Cubic MgPr4Co from first principles

The starting structure is Materials Project mp-645130.

VASP relaxed the atoms and the lattice in PBE, with PBE PAW potentials (Mg, Co, Pr_3), a 520 eV cutoff, Gaussian smearing of 0.1 eV and 3×3×3 k-points along the computed cell's own vectors. The spins are collinear and spin–orbit coupling is left out, so no moment has an orbital part. An atom's moment is the part within a sphere round it, so the atoms' moments needn't add up to the cell's.

Computing times, on virtual CPUs of a shared server
Method | k-points | Work | Runs | Total CPU time
PBE (VASP) | 3×3×3 | 1 cell of 24 atoms, relaxed | 4 | 3.2 h
A total includes any relaxation, mostly from another method's geometry, and further runs for band edges, spin states, other properties or references, whose cells and meshes can differ.

The 4f electrons of Pr are frozen in the core, as in Pr³⁺, so no computed moment includes theirs. By Hund's rules the free ion has 3.2 μB, from spin and orbit together, and a crystal's field can lower that. The PBE formation energy is against the pure elements, each relaxed by the same method, and has no fitted corrections. In a test on known compounds, such values lay typically 0.05 eV per atom from measured enthalpies, and over 0.18 in one case of ten. It doesn't show whether the crystal is stable against other compounds.

Net spin moment of the 24-atom cell, without the 4f electrons of Pr: PBE gives 0.00 μB
Formation energy: PBE gives −0.087 eV/atom
Volume: PBE gives 29.15 Å³ per atom

In PBE the state given has no atom with a moment of 0.1 μB or more, and no gap or one of under 0.1 eV. Its spins started with sizes of 2.5 μB on Co. The crystal was first relaxed from a start with parallel spins, and two other patterns of signs were then tried at that geometry. Both ended with much the same moments as the first. An order that wasn't tried may lie lower. The relaxation kept the symmetry of the atoms and their starting spins. Any distortions of under 0.02 Å were then averaged out.

The crystal is cubic (F-43m). Its 24-atom cell in POSCAR format:
MgPr4Co
1.0
0 7.046 7.046
7.046 0 7.046
7.046 7.046 0
Mg Co Pr
4 4 16
Direct
0.4213 0.736 0.4213
0.4213 0.4213 0.736
0.736 0.4213 0.4213
0.4213 0.4213 0.4213
0.859 0.859 0.859
0.859 0.423 0.859
0.859 0.859 0.423
0.423 0.859 0.859
0.6553 0.6553 0.0342
0.4386 0.0614 0.4386
0.6553 0.0342 0.6553
0.4386 0.0614 0.0614
0.0614 0.0614 0.4386
0.1879 0.1879 0.8121
0.8121 0.8121 0.1879
0.8121 0.1879 0.8121
0.0614 0.4386 0.0614
0.8121 0.1879 0.1879
0.6553 0.6553 0.6553
0.1879 0.8121 0.1879
0.4386 0.4386 0.0614
0.0614 0.4386 0.4386
0.1879 0.8121 0.8121
0.0342 0.6553 0.6553

Spin moments in μB, without the 4f electrons of Pr, in the same order of atoms:
PBE: 0.00 0.00 0.00 0.00 0.00 0.00 0.00 0.00 0.00 0.00 0.00 0.00 0.00 0.00 0.00 0.00 0.00 0.00 0.00 0.00 0.00 0.00 0.00 0.00

The measured lattice constant a is 13.995 Å (Tuncel et al., 2007), while PBE gives 14.092 Å.